Hexagonal LuAg2 from first principles

This crystal was modelled from CeIn2 (Imma) by replacing Ce by Lu, then replacing In by Ag.

Method
r2SCAN: meta-GGA DFT (our DFT code), gave the structure
HSE06: hybrid DFT (our DFT code), relaxed for itself
PBEsol: plane-wave DFT (our DFT code), relaxed for itself
PET-MAD-S 1.6: machine-learned potential, relaxed for itself

Computing times, on virtual CPUs of a shared AMD EPYC server
Method | k-points | One run
r2SCAN (our DFT code) | 8×8×11 | 22 s on 1 CPU
r2SCAN (VASP) | 8×8×11 | not given
PBEsol (our DFT code) | 8×8×11 | 16 s on 1 CPU
r2SCAN+SOC (our DFT code) | 8×8×11 | 40 s on 1 CPU
mBEEF (VASP) | 8×8×11 | not given
HSE06 (our DFT code) | 7×7×9 | 36 s on 2 CPUs
PET-MAD-S 1.6 | n/a | under 1 s on 1 CPU
One run is the wall time to compute the 3-atom cell from scratch, at fixed geometry with those k-points, plus any analysis of its bands, orbitals and charges, which differs between methods.

A machine-learned potential finds that this structure, once disturbed, distorts and gains at least 12 meV per atom. The Fermi velocity is from interpolated bands, which at times puts it 10 to 20% too low. HSE06 tends to make a metal's bands too wide and its moments too large, so a GGA is often nearer to measurement. The density of states is a broadened average over interpolated bands, and can be 20% or more from the value at the Fermi level itself.

Structure
The crystal is hexagonal (P6/mmm). Its primitive cell in POSCAR format:
LuAg2
1.0
4.6811 0 0
-2.3405 0 4.054
0 -3.2965 0
Ag Lu
2 1
Direct
0.6667 0.3333 0
0.3333 0.6667 0
0 0 0.5

Properties
Property | r2SCAN | HSE06 | PBEsol | PET-MAD-S 1.6
Formation energy (eV/atom) | −0.215 | −0.220 | −0.234 | −0.203
Volume per atom (Å³) | 20.85 | 21.47 | 20.02 | 20.64
Bulk modulus (GPa) | n/a | 71 | 84 | 78
Density of states at E_F (states/eV per atom) | 0.59 | 0.52 | 0.65 | n/a
Shear modulus (GPa) | n/a | 21 | 25 | 22
Debye temperature from elasticity (K) | n/a | 173 | 189 | 179
Highest phonon at Γ (cm⁻¹) | n/a | 165 | 178 | 173
Mean Fermi velocity (10⁵ m/s) | 6.1 | 6.8 | 5.7 | n/a

It has no band gap in r2SCAN. It has none in HSE06 either.

Stability
At 0 K, PBEsol finds no imaginary vibration at the zone centre, though PET-MAD-S 1.6 finds it unstable, with imaginary vibration in a supercell of 48 atoms (down to 28i cm⁻¹).